Relaxed structures: Cu2GaAlO4

In Cu2GaAlO4, one Ga atom in 4 was replaced by Si, Sn or Pb. All runs used one cell of 32 atoms, in which the atoms and the lattice relaxed.

Sn substituting for Ga in Cu2GaAlO4 (P-3m1), 1 in 4, relaxed in PBEsol (VASP):
{"group": "P-3m1", "cell": {"a": 5.906, "c": 11.502}, "sites": [["Al", "1b", 0, 0, 0.5], ["Al", "3f", 0, 0.5, 0.5], ["Cu", "2d", "1/3", "2/3", 0.7456], ["Cu", "6i", 0.1731, 0.3462, 0.2576], ["Ga", "3e", 0, 0.5, 0], ["O", "2d", "1/3", "2/3", 0.583], ["O", "2d", "1/3", "2/3", 0.9094], ["O", "6i", 0.1669, 0.3338, 0.4189], ["O", "6i", 0.1733, 0.3466, 0.0948], ["Sn", "1a", 0, 0, 0]]}

Pb substituting for Ga in Cu2GaAlO4 (P-3m1), 1 in 4, relaxed in PBEsol (VASP):
{"group": "P-3m1", "cell": {"a": 5.974, "c": 11.446}, "sites": [["Al", "1b", 0, 0, 0.5], ["Al", "3f", 0, 0.5, 0.5], ["Cu", "2d", "1/3", "2/3", 0.7456], ["Cu", "6i", 0.1794, 0.3588, 0.2585], ["Ga", "3e", 0, 0.5, 0], ["O", "2d", "1/3", "2/3", 0.5828], ["O", "2d", "1/3", "2/3", 0.9082], ["O", "6i", 0.1669, 0.3338, 0.4196], ["O", "6i", 0.1844, 0.3689, 0.098], ["Pb", "1a", 0, 0, 0]]}
